Relaxed structures: Zn2SeTe

In Zn2SeTe, every Zn atom was replaced by Cd, Hg or Pb. Each began in the structure of Zn2SeTe, and the atoms and the lattice relaxed within its symmetry.

Zn2SeTe (R-3m), unstable to distortion according to a learned potential, relaxed in PBEsol (GPAW):
{"group": "R-3m", "cell": {"a": 3.824, "c": 19.314}, "sites": [["Se", "3a", 0, 0, 0], ["Te", "3b", 0, 0, 0.5], ["Zn", "6c", 0, 0, 0.2569]]}
